Hexagonal Mo2IrNi from first principles

This crystal was built from Ru2IrNi (P-6m2; itself made from Ru by substitution) by replacing Ru by Mo.

VASP relaxed the cell in PBEsol, with PBE PAW potentials (Ni, Mo_sv, Ir), a 450 eV cutoff, Gaussian smearing of 0.1 eV. A copy was also relaxed with the machine-learned potential PET-OMat-S.

Computing times, on virtual CPUs of a shared server
Method | k-points | One run
PBEsol (VASP) | 17×17×5 | 54 s on 1 CPU
MS2 (VASP) | 17×17×5 | 2 min on 2 CPUs
PET-OMat-S | n/a | under 1 s on 1 CPU
One run is the wall time to compute the 4-atom cell from scratch, at fixed geometry with those k-points, plus any analysis of its bands, orbitals and charges, which differs between methods.

The properties listed below are for a state with no moment on Ni. The plasma energy is the unscreened one, from the bands' slopes on the Fermi surface, which was sampled on a fine grid of its own, and not on the k-mesh. It is not the plasmon's energy, which is shifted by transitions between bands. Among metals that have been measured, Drude fits to optical data mostly come within 10% of such values for simple and noble metals. They are up to about 40% lower for transition metals and their compounds, and lower still for strongly correlated ones. The mean over directions is a root mean square. Spin-orbit coupling can matter with Ir: in tests on metals with 5d elements, it lowered the plasma energy by 5% typically and 17% at most. The product ρλ of resistivity and mean free path follows from the Fermi surface alone, which was sampled on a fine grid of its own, and not on the k-mesh. It assumes one mean free path λ for all electrons, and gives neither ρ nor λ by itself. The smaller it is, the less resistivity a thin film's or wire's surfaces add. As a guide to real films it is rough: among metals that have been measured, fits to resistivity against thickness match it for some, and are larger for most, at times tenfold. The mean over directions is a harmonic one, and can be far from the value in any one direction: here the values in the basal plane and along c differ by a factor of up to 2.1. Spin-orbit coupling can matter with Ir: in tests on W and Pt, it raised ρλ by 10 to 25%.

The crystal is hexagonal, P-6m2 (No. 187), with a = 2.719 Å, c = 8.645 Å. Its sites are Ni 1f (2/3, 1/3, 1/2); Mo 2h (1/3, 2/3, 0.259); Ir 1e (2/3, 1/3, 0).

Formation energy (eV/atom): PBEsol gives −0.020, PET-OMat-S gives −0.011
Volume per atom (Å³): PBEsol gives 13.84, PET-OMat-S gives 14.27
Drude plasma energy (mean over directions), in eV: PBEsol gives 6.11
Resistivity times mean free path, ρλ (mean over directions), in 10⁻¹⁶ Ω m²: PBEsol gives 7.87

It has no band gap in PBEsol, and the states at the Fermi level are mainly Mo d and Ni d.

At 0 K, PET-OMat-S finds no imaginary vibration in a supercell of 64 atoms.